Crystal record: Al2B2Sb3P (P-6m2)

This crystal was derived from Al2B2N3P (P-6m2; itself made from BN by substitution) by replacing N by Sb.

How was it computed?
We optimised the atoms and lattice with plane-wave PBE+D3(BJ) in VASP, keeping the symmetry. For comparison we relaxed it with r2SCAN+D3(BJ) (VASP).

Computing times, on virtual CPUs of a shared server
Method | k-points | One run
PBE+D3(BJ) (VASP) | 11×11×2 | 56 s on 1 CPU
r2SCAN+D3(BJ) (VASP) | 11×11×2 | 5.1 min on 1 CPU
HSE03 (VASP) | 6×6×1 | 7.9 min on 1 CPU
One run is the wall time to compute the 8-atom cell from scratch, at fixed geometry with those k-points, plus any analysis of its bands, orbitals and charges, which differs between methods.

An atom moved by 1.3 Å as the cell relaxed, so its bonds may not be those that it was built with. A machine-learned potential finds that this structure, once disturbed, distorts and gains at least 370 meV per atom. The density of states is a broadened average over interpolated bands, and can be 20% or more from the value at the Fermi level itself. The formation energy's elemental references include orthorhombic P.

What does the calculation predict?
Method | Formation energy (eV/atom) | Volume per atom (Å³) | Density of states at E_F (states/eV per atom) | Highest phonon at Γ (cm⁻¹)
PBE+D3(BJ) | 0.641 | 20.17 | 0.40 | 936
r2SCAN+D3(BJ) | 0.680 | 21.80 | 0.36 | n/a

It has no band gap in PBE+D3(BJ).

What is known of its stability?
At 0 K, PBE+D3(BJ) finds it unstable, with imaginary vibration at the zone centre (down to 402i cm⁻¹). In PBE+D3(BJ) it is unstable against its elements.

Where are the atoms?
The crystal is hexagonal (P-6m2). Its primitive cell in JSON:
{"lattice_angstrom": [[3.4869, 0.0, 0.0], [-1.7435, 3.0198, 0.0], [0.0, 0.0, 15.3275]], "species": ["B", "B", "Sb", "Sb", "Sb", "Al", "Al", "P"], "fractional": [[0.3333, 0.6667, 0.0], [0.3333, 0.6667, 0.5], [0.3333, 0.6667, 0.8108], [0.3333, 0.6667, 0.1892], [0.6667, 0.3333, 0.5], [0.0, 0.0, 0.6756], [0.0, 0.0, 0.3244], [0.6667, 0.3333, 0.0]]}